Ca3Hf2SnN6 (C2/m)

Ca3Hf2SnN6 was built from CaHfN2 (R-3m) by rearranging the Ca and Hf atoms into a pattern of space group P2/m, then replacing 33.3% of the Hf by Sn in an ordered pattern.

Method
r2SCAN: meta-GGA DFT (VASP), gave the structure
HSE06: hybrid DFT (VASP), at the r2SCAN geometry
PBEsol: plane-wave DFT (VASP), relaxed for itself

Computing times, on virtual CPUs of a shared Intel Xeon server
Method | k-points | One run
r2SCAN (VASP) | 5×5×4 | 4.3 min on 2 CPUs
PBEsol (VASP) | 5×5×4 | 3.4 min on 1 CPU
LAK (VASP) | 5×5×4 | 3.4 min on 4 CPUs
MS0 (VASP) | 5×5×4 | 4.6 min on 2 CPUs
HSE06 (VASP) | 3×3×3 | 5.9 min on 16 CPUs
DD-r2SCANH (VASP) | 3×3×3 | 5.7 min on 16 CPUs
One run is the wall time to compute the 12-atom cell from scratch, at fixed geometry with those k-points, plus any analysis of its bands, orbitals and charges, which differs between methods. One run of DD-r2SCANH (VASP) leaves out the run for its permittivity.

A static permittivity above about 25 can be sensitive to the pseudopotential for Hf. Programs then differ by 10 to 40%, and two that agree can share an error.

Structure
The crystal is monoclinic (C2/m). Its primitive cell in POSCAR format:
Ca3Hf2SnN6
1.0
-1.6411 0.948 5.3659
1.6439 4.7425 2.6834
-5.1127 1.0544 -2.7564
N Ca Sn Hf
6 3 1 2
Direct
0.6735 0.9049 0.7148
0.9932 0.2451 0.7148
0.3333 0.5649 0.7158
0.9932 0.7617 0.2852
0.3333 0.1018 0.2842
0.6735 0.4216 0.2852
0.001 0.9995 0
0.3333 0.3333 0
0.6657 0.6671 0
0.3333 0.8333 0.5
0.6671 0.1665 0.5
0.9996 0.5002 0.5

Properties
Method | Band gap (eV) | Formation energy (eV/atom) | Volume per atom (Å³) | Mean static permittivity
r2SCAN | 1.55 | −1.428 | 13.07 | n/a
HSE06 | 2.18 | n/a | n/a | n/a
PBEsol | 1.03 | −1.335 | 12.86 | 40.4

In r2SCAN the gap is indirect; the valence edge is mainly N p; the conduction edge is mainly Hf d and Ca d.

Stability
At 0 K, PBEsol finds no imaginary vibration at the zone centre. Its r2SCAN energy of mixing from CaHfN2 and CaSnN2 in the R-3m structure is +42 meV/atom.